Relaxed structures: CsHClF

In CsHClF, every Cs atom was replaced by K, Rb or Tl. Each began in the structure of CsHClF, and the atoms and the lattice relaxed within its symmetry.

RbHClF (Ima2), held on the lattice of CsHClF, relaxed in PBEsol (GPAW):
{"group": "Ima2", "cell": {"a": 8.346, "b": 6.884, "c": 6.718}, "sites": [["Cl", "4b", 0.25, 0.6298, 0.0821], ["F", "4b", 0.25, 0.1206, 0.9106], ["H", "4b", 0.25, 0.0273, 0.7924], ["Rb", "4a", 0, 0, 0.2149]]}
